Relaxed structures: Mg4AuSn

In Mg4AuSn, one Mg atom in 16 (10-fold site) was replaced by Mn, Zn or Ga. All runs used one cell of 24 atoms, in which the atoms and the lattice relaxed.

Mg4AuSn (R-3m), relaxed in r2SCAN+rVV10:
{"group": "R-3m", "cell": {"a": 4.633, "c": 22.808}, "sites": [["Au", "3a", 0, 0, 0], ["Mg", "6c", 0, 0, 0.1196], ["Mg", "6c", 0, 0, 0.3697], ["Sn", "3b", 0, 0, 0.5]]}

Mg4AuSn (R-3m), relaxed in HSE06:
{"group": "R-3m", "cell": {"a": 4.666, "c": 22.933}, "sites": [["Au", "3a", 0, 0, 0], ["Mg", "6c", 0, 0, 0.1203], ["Mg", "6c", 0, 0, 0.3703], ["Sn", "3b", 0, 0, 0.5]]}

Mn substituting for Mg (10-fold site) in Mg4AuSn (R-3m), 1 in 16, spin-polarized, relaxed in r2SCAN:
{"group": "R3m", "cell": {"a": 9.266, "c": 22.827}, "sites": [["Au", "3a", 0, 0, 0.5001], ["Au", "9b", 0.0034, 0.5017, 0.5003], ["Mg", "3a", 0, 0, 0.1295], ["Mg", "3a", 0, 0, 0.3807], ["Mg", "3a", 0, 0, 0.62], ["Mg", "9b", 0.0009, 0.5004, 0.8697], ["Mg", "9b", 0.0011, 0.5005, 0.619], ["Mg", "9b", 0.1672, 0.3344, 0.7137], ["Mg", "9b", 0.1686, 0.3372, 0.4641], ["Mn", "3a", 0, 0, 0.8712], ["Sn", "3a", 0, 0, 0.9976], ["Sn", "9b", 0.0005, 0.5003, 0.0001]]}

Mn substituting for Mg (10-fold site) in Mg4AuSn (R-3m), 1 in 16, spin-polarized, relaxed in PBEsol:
{"group": "R3m", "cell": {"a": 9.22, "c": 22.775}, "sites": [["Au", "3a", 0, 0, 0.0002], ["Au", "9b", 0.0054, 0.5027, 0.0004], ["Mg", "3a", 0, 0, 0.1196], ["Mg", "3a", 0, 0, 0.6294], ["Mg", "3a", 0, 0, 0.8814], ["Mg", "9b", 0.0011, 0.5005, 0.1183], ["Mg", "9b", 0.0013, 0.5007, 0.3695], ["Mg", "9b", 0.1676, 0.3353, 0.2142], ["Mg", "9b", 0.1695, 0.339, 0.9647], ["Mn", "3a", 0, 0, 0.3718], ["Sn", "3a", 0, 0, 0.4958], ["Sn", "9b", 0.0007, 0.5003, 0.5003]]}

Mn substituting for Mg (10-fold site) in Mg4AuSn (R-3m), 1 in 16, spin-polarized, relaxed in r2SCAN+rVV10:
{"group": "R3m", "cell": {"a": 9.235, "c": 22.759}, "sites": [["Au", "3a", 0, 0, 0.4999], ["Au", "9b", 0.1684, 0.3368, 0.833], ["Mg", "3a", 0, 0, 0.3801], ["Mg", "3a", 0, 0, 0.6193], ["Mg", "3a", 0, 0, 0.8705], ["Mg", "9b", 0.0011, 0.5005, 0.6196], ["Mg", "9b", 0.0039, 0.5019, 0.8692], ["Mg", "9b", 0.1671, 0.3343, 0.4636], ["Mg", "9b", 0.1672, 0.3344, 0.7143], ["Mn", "3a", 0, 0, 0.1288], ["Sn", "3a", 0, 0, 0.0025], ["Sn", "9b", 0.1669, 0.3338, 0.3332]]}

Mn substituting for Mg (10-fold site) in Mg4AuSn (R-3m), 1 in 16, spin-polarized, relaxed in HSE06:
{"group": "R3m", "cell": {"a": 9.311, "c": 22.92}, "sites": [["Au", "3a", 0, 0, 0.5], ["Au", "9b", 0.1674, 0.3349, 0.8332], ["Mg", "3a", 0, 0, 0.3794], ["Mg", "3a", 0, 0, 0.6201], ["Mg", "3a", 0, 0, 0.871], ["Mg", "9b", 0.0004, 0.5002, 0.6203], ["Mg", "9b", 0.0032, 0.5016, 0.87], ["Mg", "9b", 0.167, 0.3341, 0.7135], ["Mg", "9b", 0.1671, 0.3342, 0.463], ["Mn", "3a", 0, 0, 0.1284], ["Sn", "3a", 0, 0, 0.0013], ["Sn", "9b", 0.1669, 0.3337, 0.3333]]}

Zn substituting for Mg (10-fold site) in Mg4AuSn (R-3m), 1 in 16, relaxed in r2SCAN:
{"group": "R3m", "cell": {"a": 9.275, "c": 22.709}, "sites": [["Au", "3a", 0, 0, 0.4996], ["Au", "9b", 0.168, 0.3361, 0.8333], ["Mg", "3a", 0, 0, 0.3796], ["Mg", "3a", 0, 0, 0.619], ["Mg", "3a", 0, 0, 0.8684], ["Mg", "9b", 0.0005, 0.5003, 0.1308], ["Mg", "9b", 0.0021, 0.5011, 0.6201], ["Mg", "9b", 0.007, 0.5035, 0.8679], ["Mg", "9b", 0.1683, 0.3366, 0.7145], ["Sn", "3a", 0, 0, 0.002], ["Sn", "9b", 0.1671, 0.3341, 0.3332], ["Zn", "3a", 0, 0, 0.1322]]}

Zn substituting for Mg (10-fold site) in Mg4AuSn (R-3m), 1 in 16, relaxed in PBEsol:
{"group": "R3m", "cell": {"a": 9.246, "c": 22.68}, "sites": [["Au", "3a", 0, 0, 0.5004], ["Au", "9b", 0.0033, 0.5017, 0.5001], ["Mg", "3a", 0, 0, 0.1315], ["Mg", "3a", 0, 0, 0.3815], ["Mg", "3a", 0, 0, 0.6199], ["Mg", "9b", 0.0025, 0.5013, 0.6184], ["Mg", "9b", 0.1667, 0.3335, 0.2023], ["Mg", "9b", 0.1679, 0.3359, 0.7137], ["Mg", "9b", 0.1699, 0.3399, 0.4658], ["Sn", "3a", 0, 0, 0.9973], ["Sn", "9b", 0.0007, 0.5003, 0.0003], ["Zn", "3a", 0, 0, 0.8675]]}

Zn substituting for Mg (10-fold site) in Mg4AuSn (R-3m), 1 in 16, relaxed in r2SCAN+rVV10:
{"group": "R3m", "cell": {"a": 9.244, "c": 22.64}, "sites": [["Au", "3a", 0, 0, 0.4996], ["Au", "9b", 0.1682, 0.3364, 0.8332], ["Mg", "3a", 0, 0, 0.3797], ["Mg", "3a", 0, 0, 0.619], ["Mg", "3a", 0, 0, 0.8685], ["Mg", "9b", 0.0004, 0.5002, 0.1308], ["Mg", "9b", 0.0023, 0.5011, 0.6201], ["Mg", "9b", 0.0067, 0.5034, 0.8679], ["Mg", "9b", 0.1681, 0.3362, 0.7145], ["Sn", "3a", 0, 0, 0.0023], ["Sn", "9b", 0.167, 0.3341, 0.3331], ["Zn", "3a", 0, 0, 0.1321]]}

Zn substituting for Mg (10-fold site) in Mg4AuSn (R-3m), 1 in 16, relaxed in HSE06:
{"group": "R3m", "cell": {"a": 9.317, "c": 22.776}, "sites": [["Au", "3a", 0, 0, 0.4996], ["Au", "9b", 0.1678, 0.3356, 0.8333], ["Mg", "3a", 0, 0, 0.3788], ["Mg", "3a", 0, 0, 0.6198], ["Mg", "3a", 0, 0, 0.869], ["Mg", "9b", 0.0004, 0.5002, 0.1302], ["Mg", "9b", 0.0019, 0.501, 0.6208], ["Mg", "9b", 0.0063, 0.5031, 0.8686], ["Mg", "9b", 0.168, 0.3361, 0.7137], ["Sn", "3a", 0, 0, 0.0018], ["Sn", "9b", 0.1671, 0.3341, 0.3332], ["Zn", "3a", 0, 0, 0.1313]]}

Ga substituting for Mg (10-fold site) in Mg4AuSn (R-3m), 1 in 16, relaxed in r2SCAN:
{"group": "R3m", "cell": {"a": 9.289, "c": 22.653}, "sites": [["Au", "3a", 0, 0, 0.4998], ["Au", "9b", 0.1694, 0.3388, 0.833], ["Ga", "3a", 0, 0, 0.133], ["Mg", "3a", 0, 0, 0.3801], ["Mg", "3a", 0, 0, 0.6195], ["Mg", "3a", 0, 0, 0.8673], ["Mg", "9b", 0.0002, 0.5001, 0.1316], ["Mg", "9b", 0.0028, 0.5014, 0.6197], ["Mg", "9b", 0.0037, 0.5018, 0.8677], ["Mg", "9b", 0.168, 0.336, 0.7142], ["Sn", "3a", 0, 0, 0.0018], ["Sn", "9b", 0.1667, 0.3334, 0.3333]]}

Ga substituting for Mg (10-fold site) in Mg4AuSn (R-3m), 1 in 16, relaxed in PBEsol:
{"group": "R3m", "cell": {"a": 9.257, "c": 22.643}, "sites": [["Au", "3a", 0, 0, 0.4999], ["Au", "9b", 0.1699, 0.3398, 0.8329], ["Ga", "3a", 0, 0, 0.1331], ["Mg", "3a", 0, 0, 0.3806], ["Mg", "3a", 0, 0, 0.6191], ["Mg", "3a", 0, 0, 0.8672], ["Mg", "9b", 0.0027, 0.5014, 0.8678], ["Mg", "9b", 0.0028, 0.5014, 0.6191], ["Mg", "9b", 0.1667, 0.3334, 0.4651], ["Mg", "9b", 0.1678, 0.3356, 0.7145], ["Sn", "3a", 0, 0, 0.002], ["Sn", "9b", 0, 0.5, 0]]}

Ga substituting for Mg (10-fold site) in Mg4AuSn (R-3m), 1 in 16, relaxed in r2SCAN+rVV10:
{"group": "R3m", "cell": {"a": 9.257, "c": 22.585}, "sites": [["Au", "3a", 0, 0, 0.5], ["Au", "9b", 0.0059, 0.5029, 0.5004], ["Ga", "3a", 0, 0, 0.8673], ["Mg", "3a", 0, 0, 0.1327], ["Mg", "3a", 0, 0, 0.3804], ["Mg", "3a", 0, 0, 0.6197], ["Mg", "9b", 0.0027, 0.5013, 0.6192], ["Mg", "9b", 0.1667, 0.3334, 0.2017], ["Mg", "9b", 0.1681, 0.3362, 0.7138], ["Mg", "9b", 0.1684, 0.3369, 0.4655], ["Sn", "3a", 0, 0, 0.9982], ["Sn", "9b", 0.1667, 0.3335, 0.3333]]}

Ga substituting for Mg (10-fold site) in Mg4AuSn (R-3m), 1 in 16, relaxed in HSE06:
{"group": "R3m", "cell": {"a": 9.331, "c": 22.684}, "sites": [["Au", "3a", 0, 0, 0.4996], ["Au", "9b", 0.1698, 0.3396, 0.8329], ["Ga", "3a", 0, 0, 0.1328], ["Mg", "3a", 0, 0, 0.3791], ["Mg", "3a", 0, 0, 0.6202], ["Mg", "3a", 0, 0, 0.8676], ["Mg", "9b", 0.0001, 0.5, 0.1314], ["Mg", "9b", 0.0028, 0.5014, 0.8681], ["Mg", "9b", 0.0029, 0.5014, 0.6203], ["Mg", "9b", 0.1679, 0.3357, 0.7135], ["Sn", "3a", 0, 0, 0.0021], ["Sn", "9b", 0.1668, 0.3336, 0.3333]]}
